Hexagonal MnGa2SnO6 from first principles

MnGa2SnO6 was built from MnGa2GeO6 (P-6m2; itself made from InFeO3 by substitution) by replacing Ge by Sn.

VASP relaxed the cell in PBEsol, with PBE PAW potentials (O, Mn_pv, Ga_d, Sn_d), a 520 eV cutoff, Gaussian smearing of 0.1 eV. A copy was also relaxed with the machine-learned potential PET-OMat-S.

Computing times, on virtual CPUs of a shared server
Method | k-points | One run
PBEsol (VASP) | 12×12×3 | 2.6 min on 4 CPUs
PET-OMat-S | n/a | under 1 s on 1 CPU
One run is the wall time to compute the 10-atom cell from scratch, at fixed geometry with those k-points, plus any analysis of its bands, orbitals and charges, which differs between methods.

A machine-learned potential finds that this structure, once disturbed, distorts and gains at least 163 meV per atom. The density of states is a broadened average over interpolated bands, and can be 20% or more from the value at the Fermi level itself. PBEsol often misses the gap of magnetic compounds like this one. The formation energy's elemental references include antiferromagnetic fcc Mn. The spins were started parallel, and another order may lie lower.

Hexagonal, P-6m2 (No. 187), with a = 3.348 Å, c = 11.769 Å
O 1f (2/3, 1/3, 1/2), 1e (2/3, 1/3, 0), 2h (1/3, 2/3, 0.1637), 2g (0, 0, 0.3160)
Mn 1c (1/3, 2/3, 0)
Ga 2i (2/3, 1/3, 0.2326)
Sn 1b (0, 0, 1/2)

At 0 K, PET-OMat-S finds it unstable against strain.

Method | Formation energy (eV/atom) | Spin moment per atom (μB) | Volume per atom (Å³) | Density of states at E_F (states/eV per atom)
PBEsol | −1.500 | 0.37 | 11.42 | 0.19
PET-OMat-S | n/a | n/a | 12.01 | n/a

It has no band gap in PBEsol, and the states at the Fermi level are mainly Mn d and O p.